Crystal record: CdHg4ZnSe6 (Cm)

CdHg4ZnSe6 was derived from CdHg4ZnS6 (Cm; itself made from HgS by substitution) by replacing S by Se.

How was it computed?
Structure relaxed by PBEsol in a DFT program. Also run on that structure: the hybrid HSE03. Relaxed separately: the machine-learned potential PET-OMat-S.

Computing times, on virtual CPUs of a shared Intel Xeon (Granite Rapids) server
Method | k-points | One run
PBEsol | 4×4×4 | 5.9 min on 1 CPU
r2SCAN | 4×4×4 | 2.2 min on 1 CPU
HSE03 | 3×3×2 | 5.5 min on 4 CPUs
PET-OMat-S | n/a | under 1 s on 1 CPU
One run is the wall time to compute the 12-atom cell from scratch, at fixed geometry with those k-points, plus any analysis of its bands, orbitals and charges, which differs between methods.

Spin-orbit coupling is left out of the properties listed below, though the crystal holds Hg.

Where are the atoms?
data_CdHg4ZnSe6
_symmetry_space_group_name_H-M 'Cm'
_symmetry_Int_Tables_number 8
_cell_length_a 7.394
_cell_length_b 12.797
_cell_length_c 7.399
_cell_angle_alpha 90
_cell_angle_beta 109.44
_cell_angle_gamma 90
loop_
_atom_site_label
_atom_site_fract_x
_atom_site_fract_y
_atom_site_fract_z
Se1 0.2149 0.3435 0.6187
Se2 0.1882 0 0.6203
Se3 0.2106 0.1679 0.1224
Se4 0.711 0 0.1488
Zn1 0.8345 0 0.5014
Cd1 0.3338 0 0.9981
Hg1 0.3329 0.3387 0.9979
Hg2 0.3329 0.1671 0.5017

What does the calculation predict?
Property | Method and value
Band gap (eV) | PBEsol gives 0.00, HSE03 gives 0.31
Formation energy (eV/atom) | PBEsol gives −0.337, PET-OMat-S gives −0.342
Volume per atom (Å³) | PBEsol gives 27.51, PET-OMat-S gives 29.35
Bulk modulus (GPa) | PBEsol gives 53, PET-OMat-S gives 44
Highest TO phonon at Γ (cm⁻¹) | PBEsol gives 198, PET-OMat-S gives 181

It has no band gap in PBEsol. The force field Stillinger-Weber disagrees on the highest TO phonon at Γ, giving 293 cm⁻¹.

What is known of its stability?
At 0 K, PBEsol finds no imaginary vibration at the zone centre.